Relaxed structures: Si3GeO8

In Si3GeO8, one Si atom in 12 (site 1 of 2) was replaced by B or Al. All runs used one cell of 48 atoms, in which the atoms and the lattice relaxed.

B substituting for Si (site 1 of 2) in Si3GeO8 (C2), 1 in 12, spin-polarized, relaxed in r2SCAN:
48
Lattice="4.9243 -4.9483 -6.831 -4.9109 -4.9244 6.8233 -4.9462 -4.935 -6.8561" pbc="T T T"
Si -0.932 -8.933 -12.025
O 0.619 -8.572 -11.729
O -1.739 -8.732 -10.635
Ge 1.506 -8.22 -10.283
O -0.485 -6.122 -8.045
O -3.043 -6.301 -7.412
O 2.071 -6.152 -7.391
O -3.162 -11.393 -7.329
Si -1.527 -6.457 -6.87
Si -1.628 -11.406 -6.841
O -1.308 -7.979 -6.384
O 3.959 -5.53 -5.674
O -1.461 -10.443 -5.557
O -1.283 -5.499 -5.591
Si -5.865 -8.955 -5.178
Si -1.007 -8.958 -5.135
Si -0.932 -3.987 -5.138
O 0.581 -8.994 -4.795
O -4.305 -8.694 -4.837
O 0.639 -3.846 -4.776
O -6.698 -8.68 -3.811
O -1.755 -8.456 -3.789
O -1.751 -3.598 -3.796
Ge -3.434 -8.204 -3.419
Ge 1.556 -3.444 -3.35
O -3.582 -11.456 -3.097
O -3.732 -6.535 -3.056
O 1.2 -6.892 -3.036
O -3.842 -9.094 -1.991
O 1.097 -4.445 -2.012
O -3.9 -4.152 -2.033
Si -3.907 -10.687 -1.709
Si 0.86 -6.015 -1.717
Si -4.085 -5.726 -1.691
O -0.347 -1.381 -1.352
O -0.685 -6.242 -1.318
O -5.611 -5.99 -1.237
O -3.135 -6.16 -0.458
Si -1.354 -1.536 -0.078
Si -1.615 -6.475 -0.023
O -6.188 -7.96 0.432
O -1.499 -8.004 0.473
O -1.351 -3.061 0.45
O -1.153 -5.54 1.208
Ge -3.434 -3.622 3.45
O -3.478 -6.694 3.909
O -3.821 -4.556 4.91
B -3.867 -6.028 5.133

B substituting for Si (site 1 of 2) in Si3GeO8 (C2), 1 in 12, spin-polarized, relaxed in PBEsol:
48
Lattice="4.956 -4.9738 -6.8997 -4.9462 -4.9669 6.9016 -4.9817 -4.9641 -6.925" pbc="T T T"
Si -0.968 -8.963 -12.134
O 0.59 -8.597 -11.838
O -1.779 -8.792 -10.733
Ge 1.494 -8.277 -10.385
O -0.459 -6.158 -8.116
O -3.037 -6.372 -7.519
O 2.108 -6.176 -7.476
O -3.166 -11.479 -7.408
Si -1.631 -11.462 -6.903
Si -1.524 -6.487 -6.949
O -1.288 -8.005 -6.433
O -1.323 -5.505 -5.672
O 3.978 -5.532 -5.734
O -1.497 -10.478 -5.623
Si -5.918 -8.991 -5.228
Si -1.022 -8.998 -5.179
Si -0.959 -3.999 -5.187
O -4.347 -8.75 -4.879
O 0.569 -9.067 -4.827
O 0.619 -3.892 -4.808
O -6.756 -8.729 -3.857
O -1.782 -8.5 -3.828
O -1.787 -3.631 -3.837
Ge -3.471 -8.271 -3.451
Ge 1.538 -3.495 -3.372
O -3.604 -11.545 -3.115
O 1.198 -6.962 -3.06
O -3.769 -6.593 -3.081
O -3.938 -4.193 -2.061
O -3.863 -9.168 -2.012
O 1.097 -4.504 -2.026
Si -3.915 -10.769 -1.72
Si 0.876 -6.086 -1.729
Si -4.106 -5.776 -1.709
O -0.671 -6.316 -1.311
O -0.325 -1.372 -1.343
O -5.634 -6.034 -1.234
O -3.141 -6.191 -0.474
Si -1.344 -1.526 -0.077
Si -1.621 -6.507 -0.016
O -6.214 -7.988 0.465
O -1.54 -8.034 0.515
O -1.352 -3.053 0.466
O -1.167 -5.55 1.208
Ge -3.466 -3.678 3.495
O -3.534 -6.772 3.959
O -3.808 -4.616 4.958
B -3.882 -6.077 5.195

Al substituting for Si (site 1 of 2) in Si3GeO8 (C2), 1 in 12, spin-polarized, relaxed in r2SCAN:
48
Lattice="5.0229 -5.023 -6.9195 -5.0165 -5.0317 6.9301 -5.0265 -5.0166 -6.9264" pbc="T T T"
Si -0.954 -9.097 -12.128
O 0.621 -8.97 -11.768
O -1.791 -8.829 -10.767
O -0.613 -6.247 -8.211
O -3.027 -11.394 -7.44
O 1.832 -6.377 -7.365
O -3.08 -6.438 -7.327
Si -1.534 -6.579 -6.926
Si 3.378 -6.573 -6.935
O -1.265 -8.094 -6.442
O -1.212 -10.597 -5.691
O -1.231 -5.575 -5.697
O 3.762 -5.571 -5.728
Si -0.939 -9.085 -5.208
Si -6.026 -9.05 -5.205
Si -0.959 -4.059 -5.209
O -4.442 -8.883 -4.894
O 0.618 -3.945 -4.869
O 0.622 -8.916 -4.819
O -1.823 -8.746 -3.895
O -1.798 -3.74 -3.86
O -6.827 -8.686 -3.843
Ge -3.493 -8.515 -3.488
Ge 1.563 -3.502 -3.474
Ge 1.549 -8.444 -3.425
Ge -3.471 -3.513 -3.45
O -3.701 -6.845 -3.064
O 1.298 -6.756 -3.082
O -3.723 -11.899 -3.036
O -3.9 -9.468 -2.096
O -3.859 -4.444 -2.04
O 1.13 -4.383 -2.037
Si -4.094 -11.032 -1.717
Si -4.023 -6.021 -1.706
Si 0.987 -5.962 -1.699
O -0.725 -1.277 -1.301
O -5.538 -6.304 -1.236
O -0.516 -6.257 -1.192
O -3.035 -6.425 -0.5
Si -6.539 -6.573 -0.002
Si -1.521 -6.564 0.033
O -6.372 -8.089 0.522
O -1.449 -3.064 0.511
O -1.321 -8.072 0.559
O -1.271 -5.555 1.267
O -3.655 -6.852 3.759
O -3.887 -4.299 4.924
Al -4.099 -6.001 5.208

Al substituting for Si (site 1 of 2) in Si3GeO8 (C2), 1 in 12, spin-polarized, relaxed in PBEsol:
48
Lattice="5.0599 -5.0618 -6.9988 -5.0556 -5.0778 7.0132 -5.0712 -5.0575 -7.0099" pbc="T T T"
Si -0.984 -9.148 -12.262
O 0.598 -9.031 -11.892
O -1.834 -8.921 -10.893
O -0.589 -6.301 -8.294
O -3.028 -11.507 -7.557
O 1.874 -6.411 -7.466
O -3.078 -6.497 -7.437
Si -1.534 -6.613 -7.012
Si 3.425 -6.6 -7.02
O -1.257 -8.125 -6.498
O -1.258 -10.648 -5.778
O -1.258 -5.587 -5.785
O 3.791 -5.577 -5.816
Si -6.1 -9.1 -5.265
Si -0.97 -9.14 -5.267
Si -0.986 -4.076 -5.264
O -4.507 -8.954 -4.943
O 0.6 -9.008 -4.862
O 0.599 -3.99 -4.911
O -1.866 -8.814 -3.95
O -6.911 -8.758 -3.896
O -1.836 -3.781 -3.908
Ge -3.546 -8.599 -3.532
Ge 1.535 -8.54 -3.461
Ge -3.517 -3.558 -3.487
Ge 1.554 -3.555 -3.508
O -3.754 -12.019 -3.06
O -3.748 -6.922 -3.098
O 1.282 -6.841 -3.118
O -3.93 -9.566 -2.135
O -3.891 -4.503 -2.074
O 1.14 -4.453 -2.066
Si -4.107 -11.136 -1.737
Si -4.041 -6.089 -1.731
Si 1.008 -6.04 -1.723
O -0.697 -1.296 -1.302
O -5.554 -6.367 -1.229
O -0.491 -6.326 -1.181
O -3.031 -6.481 -0.531
Si -6.579 -6.615 -0.003
Si -1.521 -6.6 0.037
O -1.462 -3.051 0.539
O -6.415 -8.125 0.559
O -1.339 -8.102 0.605
O -1.302 -5.562 1.26
O -3.695 -6.945 3.81
O -3.91 -4.368 4.971
Al -4.106 -6.078 5.268
